Relaxed structures: HfPtSi

One point defect at a time was put into HfPtSi: Si vacancy; Hf vacancy. The perfect cell has 24 atoms. Its lattice was held, and the atoms relaxed.

A neutral Si vacancy in HfPtSi (F-43m), 24-atom cell, relaxed in PBEsol (VASP):
{"group": "F-43m", "cell": {"a": 12.072}, "sites": [["Hf", "4c", 0.25, 0.25, 0.25], ["Hf", "4d", 0.25, 0.25, 0.75], ["Hf", "24f", 0, 0, 0.2487], ["Pt", "16e", 0.1246, 0.1246, 0.6246], ["Pt", "16e", 0.1287, 0.1287, 0.1287], ["Si", "4b", 0, 0, 0.5], ["Si", "24g", 0.0027, 0.25, 0.75]]}

A neutral Hf vacancy in HfPtSi (F-43m), 24-atom cell, relaxed in PBEsol (VASP):
{"group": "F-43m", "cell": {"a": 12.072}, "sites": [["Hf", "4c", 0.25, 0.25, 0.25], ["Hf", "24f", 0, 0, 0.2484], ["Pt", "16e", 0.1247, 0.1247, 0.1247], ["Pt", "16e", 0.1282, 0.1282, 0.6282], ["Si", "4a", 0, 0, 0], ["Si", "4b", 0, 0, 0.5], ["Si", "24g", 0.0008, 0.25, 0.75]]}
